Relaxed structures: Si3N4

Biaxial strain was applied to Si3N4 in the (0001) plane. Positive strain is tensile. The atoms and the rest of the lattice relaxed, so that the only stress is the imposed one.

Si3N4 (P63/m), +3.6% biaxial strain in the (0001) plane, relaxed in PBEsol (VASP):
{"group": "P6_3/m", "cell": {"a": 7.902, "c": 2.875}, "sites": [["N", "2d", "1/3", "2/3", 0.75], ["N", "6h", 0.0305, 0.3308, 0.25], ["Si", "6h", 0.1783, 0.4078, 0.75]]}

Si3N4 (P63/m), +3.6% biaxial strain in the (0001) plane, other dimensions held, relaxed in PBEsol (VASP):
{"group": "P6_3/m", "cell": {"a": 7.902, "c": 2.911}, "sites": [["N", "2d", "1/3", "2/3", 0.75], ["N", "6h", 0.0317, 0.3309, 0.25], ["Si", "6h", 0.1784, 0.4073, 0.75]]}
